Trigonal CoTeS2 from first principles

The starting structure is a calculated one from the Alexandria database (agm002779662).

Method
Our DFT code relaxed the cell in r2SCAN, with our DFT code's soft PAW datasets, plane waves to 500 eV, Gaussian smearing of 0.1 eV. A copy was also relaxed with PBEsol (our DFT code), the machine-learned potential MACE-MPA-0 and r2SCAN+rVV10 (our DFT code).

Computing times, on virtual CPUs of a shared AMD EPYC server
Method | k-points | One run
r2SCAN (our DFT code) | 14×14×14 | 84 s on 1 CPU
r2SCAN (VASP) | 14×14×14 | not given
PBEsol (our DFT code) | 14×14×14 | 81 s on 1 CPU
MVS (VASP) | 14×14×14 | not given
r2SCAN+rVV10 (our DFT code) | 14×14×14 | 55 s on 1 CPU
HSE12s (our DFT code) | 13×13×13 | 31 s on 16 CPUs
HSE06 (our DFT code) | 13×13×13 | 31 s on 16 CPUs
MACE-MPA-0 | n/a | under 1 s on 1 CPU
PBEsol+DMFT (w2dynamics) | 12×12×12 | not given
One run is the wall time to compute the 4-atom cell from scratch, at fixed geometry with those k-points, plus any analysis of its bands, orbitals and charges, which differs between methods. DMFT's k-points and times are for primitive cells, which can have fewer atoms, and one run covers its bands and all the iterations of its loop.

The properties listed below are for a state with no moment on Co. The formation energy's elemental references include the S8 molecule. The density of states is a broadened average over interpolated bands, and can be 20% or more from the value at the Fermi level itself.

Structure
data_CoTeS2
_symmetry_space_group_name_H-M 'R-3m'
_symmetry_Int_Tables_number 166
_cell_length_a 3.421
_cell_length_b 3.421
_cell_length_c 22.697
_cell_angle_alpha 90
_cell_angle_beta 90
_cell_angle_gamma 120
loop_
_atom_site_label
_atom_site_fract_x
_atom_site_fract_y
_atom_site_fract_z
S1 0 0 0.3827
Co1 0 0 0
Te1 0 0 0.5

Stability
At 0 K, PBEsol finds almost no stiffness against one strain, though the hybrid HSE06 in our DFT code finds no imaginary vibration at the zone centre.

Properties
Property | r2SCAN | PBEsol | MACE-MPA-0 | r2SCAN+rVV10
Formation energy (eV/atom) | −0.284 | −0.323 | −0.212 | −0.350
Bulk modulus (GPa) | n/a | n/a | 66 | n/a
Density of states within 0.4 eV of E_F (states/eV per atom) | 0.41 | 0.48 | n/a | 0.41

The hybrid HSE12s in our DFT code disagrees on the density of states within 0.4 eV of E_F, giving 0.21 states/eV per atom. The hybrid HSE06 in our DFT code disagrees on the density of states within 0.4 eV of E_F, giving 0.23 states/eV per atom.